Relaxed structures: TaWCN

In TaWCN, one C atom in 8 was replaced by B, P or Se. All runs used one cell of 32 atoms, in which the atoms and the lattice relaxed.

B substituting for C in TaWCN (Pmm2), 1 in 8, relaxed in PBEsol (VASP):
{"group": "Fmm2", "cell": {"a": 11.409, "b": 11.711, "c": 10.12}, "sites": [["B", "4a", 0, 0, 0.4199], ["C", "4a", 0, 0, 0.9177], ["C", "8b", 0.25, 0.25, 0.4177], ["C", "8c", 0, 0.2499, 0.9186], ["C", "8d", 0.2497, 0, 0.9182], ["N", "8c", 0, 0.1249, 0.1651], ["N", "8c", 0, 0.1257, 0.6663], ["N", "16e", 0.2499, 0.1253, 0.6661], ["Ta", "8d", 0.1249, 0, 0.7497], ["Ta", "8d", 0.1256, 0, 0.2484], ["Ta", "16e", 0.1249, 0.2496, 0.2501], ["W", "16e", 0.1248, 0.1248, 0.999], ["W", "16e", 0.1256, 0.126, 0.5]]}

P substituting for C in TaWCN (Pmm2), 1 in 8, relaxed in PBEsol (VASP):
{"group": "Fmm2", "cell": {"a": 11.476, "b": 11.778, "c": 10.198}, "sites": [["C", "4a", 0, 0, 0.917], ["C", "8b", 0.25, 0.25, 0.4175], ["C", "8c", 0, 0.2493, 0.9195], ["C", "8d", 0.2492, 0, 0.9175], ["N", "8c", 0, 0.1241, 0.1637], ["N", "8c", 0, 0.1278, 0.6671], ["N", "16e", 0.2495, 0.1262, 0.6666], ["P", "4a", 0, 0, 0.4186], ["Ta", "8d", 0.1241, 0, 0.7497], ["Ta", "8d", 0.1294, 0, 0.2409], ["Ta", "16e", 0.1246, 0.2489, 0.2512], ["W", "16e", 0.1245, 0.1244, 0.9983], ["W", "16e", 0.1293, 0.1312, 0.5038]]}

Se substituting for C in TaWCN (Pmm2), 1 in 8, relaxed in PBEsol (VASP):
{"group": "Fmm2", "cell": {"a": 11.512, "b": 11.816, "c": 10.233}, "sites": [["C", "4a", 0, 0, 0.9169], ["C", "8b", 0.25, 0.25, 0.4176], ["C", "8c", 0, 0.2489, 0.9199], ["C", "8d", 0.249, 0, 0.9171], ["N", "8c", 0, 0.1238, 0.1637], ["N", "8c", 0, 0.1283, 0.6674], ["N", "16e", 0.2494, 0.1266, 0.6668], ["Se", "4a", 0, 0, 0.418], ["Ta", "8d", 0.1237, 0, 0.7499], ["Ta", "8d", 0.1317, 0, 0.2373], ["Ta", "16e", 0.1245, 0.2489, 0.2515], ["W", "16e", 0.1244, 0.1243, 0.998], ["W", "16e", 0.1315, 0.1337, 0.5052]]}
